Relaxed structures: BaSi2

A uniaxial stress strained BaSi2 along [11-20]. Positive strain is tensile. The atoms and the rest of the lattice relaxed, so that the only stress is the imposed one.

BaSi2 (P-3m1), relaxed in vdW-DF-C09 (SIESTA):
{"group": "P-3m1", "cell": {"a": 4.076, "c": 5.233}, "sites": [["Ba", "1a", 0, 0, 0], ["Si", "2d", "1/3", "2/3", 0.4348]]}

BaSi2 (P-3m1), -1.6% uniaxial strain along [11-20], relaxed in r2SCAN (VASP):
{"group": "C2/m", "cell": {"a": 7.057, "b": 3.989, "c": 5.396, "beta": 90.51}, "sites": [["Ba", "2a", 0, 0, 0], ["Si", "4i", 0.1662, 0.5, 0.5638]]}

BaSi2 (P-3m1), -1.6% uniaxial strain along [11-20], relaxed in PBEsol (GPAW):
{"group": "C2/m", "cell": {"a": 7.044, "b": 3.984, "c": 5.235, "beta": 90.46}, "sites": [["Ba", "2a", 0, 0, 0], ["Si", "4i", 0.166, 0.5, 0.5587]]}

BaSi2 (P-3m1), -1.6% uniaxial strain along [11-20], relaxed in vdW-DF-C09 (SIESTA):
{"group": "C2/m", "cell": {"a": 7.096, "b": 4.011, "c": 5.26, "beta": 90.54}, "sites": [["Ba", "2a", 0, 0, 0], ["Si", "4i", 0.1661, 0.5, 0.5659]]}

BaSi2 (P-3m1), -0.8% uniaxial strain along [11-20], relaxed in r2SCAN (VASP):
{"group": "C2/m", "cell": {"a": 7.04, "b": 4.021, "c": 5.386, "beta": 90.26}, "sites": [["Ba", "2a", 0, 0, 0], ["Si", "4i", 0.1664, 0.5, 0.5638]]}

BaSi2 (P-3m1), -0.8% uniaxial strain along [11-20], relaxed in PBEsol (GPAW):
{"group": "C2/m", "cell": {"a": 7.029, "b": 4.017, "c": 5.218, "beta": 90.23}, "sites": [["Ba", "2a", 0, 0, 0], ["Si", "4i", 0.1663, 0.5, 0.558]]}

BaSi2 (P-3m1), -0.8% uniaxial strain along [11-20], relaxed in vdW-DF-C09 (SIESTA):
{"group": "C2/m", "cell": {"a": 7.077, "b": 4.043, "c": 5.246, "beta": 90.26}, "sites": [["Ba", "2a", 0, 0, 0], ["Si", "4i", 0.1664, 0.5, 0.5656]]}

BaSi2 (P-3m1), +0.8% uniaxial strain along [11-20], relaxed in r2SCAN (VASP):
{"group": "C2/m", "cell": {"a": 7.002, "b": 4.086, "c": 5.366, "beta": 90.25}, "sites": [["Ba", "2a", 0, 0, 0], ["Si", "4i", 0.1669, 0.5, 0.4363]]}

BaSi2 (P-3m1), +0.8% uniaxial strain along [11-20], relaxed in PBEsol (GPAW):
{"group": "C2/m", "cell": {"a": 6.995, "b": 4.082, "c": 5.191, "beta": 90.23}, "sites": [["Ba", "2a", 0, 0, 0], ["Si", "4i", 0.1671, 0.5, 0.4432]]}

BaSi2 (P-3m1), +0.8% uniaxial strain along [11-20], relaxed in vdW-DF-C09 (SIESTA):
{"group": "C2/m", "cell": {"a": 7.043, "b": 4.108, "c": 5.221, "beta": 90.24}, "sites": [["Ba", "2a", 0, 0, 0], ["Si", "4i", 0.1669, 0.5, 0.4351]]}

BaSi2 (P-3m1), +1.6% uniaxial strain along [11-20], relaxed in r2SCAN (VASP):
{"group": "C2/m", "cell": {"a": 6.984, "b": 4.118, "c": 5.358, "beta": 90.49}, "sites": [["Ba", "2a", 0, 0, 0], ["Si", "4i", 0.1671, 0.5, 0.4363]]}

BaSi2 (P-3m1), +1.6% uniaxial strain along [11-20], relaxed in PBEsol (GPAW):
{"group": "C2/m", "cell": {"a": 6.979, "b": 4.114, "c": 5.176, "beta": 90.44}, "sites": [["Ba", "2a", 0, 0, 0], ["Si", "4i", 0.1675, 0.5, 0.4442]]}

BaSi2 (P-3m1), +1.6% uniaxial strain along [11-20], relaxed in vdW-DF-C09 (SIESTA):
{"group": "C2/m", "cell": {"a": 7.025, "b": 4.141, "c": 5.208, "beta": 90.49}, "sites": [["Ba", "2a", 0, 0, 0], ["Si", "4i", 0.1673, 0.5, 0.4356]]}

BaSi2 (P-3m1), +1.6% uniaxial strain along [11-20], other dimensions held, relaxed in r2SCAN (VASP):
{"group": "C2/m", "cell": {"a": 7.021, "b": 4.118, "c": 5.376, "beta": 90.0}, "sites": [["Ba", "2a", 0, 0, 0], ["Si", "4i", 0.1671, 0.5, 0.5641]]}

BaSi2 (P-3m1), +1.6% uniaxial strain along [11-20], other dimensions held, relaxed in PBEsol (GPAW):
{"group": "C2/m", "cell": {"a": 7.013, "b": 4.114, "c": 5.203, "beta": 90.0}, "sites": [["Ba", "2a", 0, 0, 0], ["Si", "4i", 0.1674, 0.5, 0.5567]]}

BaSi2 (P-3m1), +1.6% uniaxial strain along [11-20], other dimensions held, relaxed in vdW-DF-C09 (SIESTA):
{"group": "C2/m", "cell": {"a": 7.06, "b": 4.141, "c": 5.233, "beta": 90.0}, "sites": [["Ba", "2a", 0, 0, 0], ["Si", "4i", 0.1672, 0.5, 0.5652]]}
